Orthorhombic LuVAg from first principles

LuVAg was built from ScVCd (I4mm; itself made from Ti2Cd by substitution) by replacing Sc by Lu, then replacing Cd by Ag.

How was it computed?
PBEsol: plane-wave DFT, gave the structure
MACE-MPA-0: machine-learned potential, relaxed for itself

Computing times, on virtual CPUs of a shared Intel Xeon (Granite Rapids) server
Method | k-points | One run
PBEsol | 8×8×8 | 90 s on 8 CPUs
MACE-MPA-0 | n/a | under 1 s on 1 CPU
One run is the wall time to compute the 6-atom cell from scratch, at fixed geometry with those k-points, plus any analysis of its bands, orbitals and charges, which differs between methods.

To within 0.02 Å, the relaxed crystal has the higher symmetry I4mm. A machine-learned potential finds that this structure, once disturbed, distorts and gains at least 83 meV per atom. In a test of crystals so near a higher symmetry, about one in twenty had stopped over 1 meV per atom short of its minimum. The density of states is a broadened average over interpolated bands, and can be 20% or more from the value at the Fermi level itself. Bulk LuVAg was computed with one antiparallel order, which can lower its symmetry. At its relaxed geometry under PBEsol, the parallel order ends about 170 meV per magnetic atom higher, and no other order was tried.

Where are the atoms?
Orthorhombic, Fmm2 (No. 42), with a = 4.500 Å, b = 4.505 Å, c = 11.259 Å
Lu 4a (0, 0, 0.6723)
V 4a (0, 0, 0.3428)
Ag 4a (0, 0, 0.9849)

What is known of its stability?
At 0 K, MACE-MPA-0 finds it unstable, with imaginary vibration at the zone centre (down to 42i cm⁻¹). In PBEsol it is unstable against its elements.

What does the calculation predict?
Property | PBEsol | MACE-MPA-0
Formation energy (eV/atom) | 0.202 | 0.209
Volume per atom (Å³) | 19.02 | 20.04
Bulk modulus (GPa) | n/a | 73
Density of states within 0.4 eV of E_F (states/eV per atom) | 0.78 | n/a

It has no band gap in PBEsol.